Relaxed structures: Ni4AgCuSn2

In Ni4AgCuSn2, a fraction x of the Sn atoms was replaced by Sb. Every composition used one cell of 16 atoms with 4 of these sites, and the atoms and the lattice relaxed.

Ni4AgCuSn2 (P4/mmm), relaxed in LDA (SIESTA):
{"group": "P4/mmm", "cell": {"a": 4.157, "c": 6.115}, "sites": [["Ag", "1a", 0, 0, 0], ["Cu", "1d", 0.5, 0.5, 0.5], ["Ni", "4i", 0, 0.5, 0.264], ["Sn", "1b", 0, 0, 0.5], ["Sn", "1c", 0.5, 0.5, 0]]}

Ni8Ag2Cu2Sn3Sb (I4/mmm), relaxed in LDA (SIESTA):
{"group": "I4/mmm", "cell": {"a": 5.881, "c": 12.244}, "sites": [["Ag", "4e", 0, 0, 0.2539], ["Cu", "4c", 0, 0.5, 0], ["Ni", "16m", 0.2468, 0.2468, 0.117], ["Sb", "2a", 0, 0, 0], ["Sn", "2b", 0, 0, 0.5], ["Sn", "4d", 0, 0.5, 0.25]]}

Ni4AgCuSnSb (I-4m2), relaxed in LDA (SIESTA):
{"group": "I-4m2", "cell": {"a": 5.928, "c": 12.097}, "sites": [["Ag", "4e", 0, 0, 0.2542], ["Cu", "4f", 0, 0.5, 0.5085], ["Ni", "16j", 0.2397, 0.2535, 0.1173], ["Sb", "2a", 0, 0, 0], ["Sb", "2c", 0, 0.5, 0.25], ["Sn", "2b", 0, 0, 0.5], ["Sn", "2d", 0, 0.5, 0.75]]}

Ni8Ag2Cu2SnSb3 (I4/mmm), relaxed in LDA (SIESTA):
{"group": "I4/mmm", "cell": {"a": 5.959, "c": 12.004}, "sites": [["Ag", "4e", 0, 0, 0.2548], ["Cu", "4c", 0, 0.5, 0], ["Ni", "16m", 0.2461, 0.2461, 0.1183], ["Sb", "2a", 0, 0, 0], ["Sb", "4d", 0, 0.5, 0.25], ["Sn", "2b", 0, 0, 0.5]]}

Ni4AgCuSb2 (P4/mmm), relaxed in PBEsol (VASP):
{"group": "P4/mmm", "cell": {"a": 4.169, "c": 6.245}, "sites": [["Ag", "1a", 0, 0, 0], ["Cu", "1d", 0.5, 0.5, 0.5], ["Ni", "4i", 0, 0.5, 0.2675], ["Sb", "1b", 0, 0, 0.5], ["Sb", "1c", 0.5, 0.5, 0]]}

Ni4AgCuSb2 (P4/mmm), relaxed in LDA (SIESTA):
{"group": "P4/mmm", "cell": {"a": 4.17, "c": 6.146}, "sites": [["Ag", "1a", 0, 0, 0], ["Cu", "1d", 0.5, 0.5, 0.5], ["Ni", "4i", 0, 0.5, 0.2676], ["Sb", "1b", 0, 0, 0.5], ["Sb", "1c", 0.5, 0.5, 0]]}
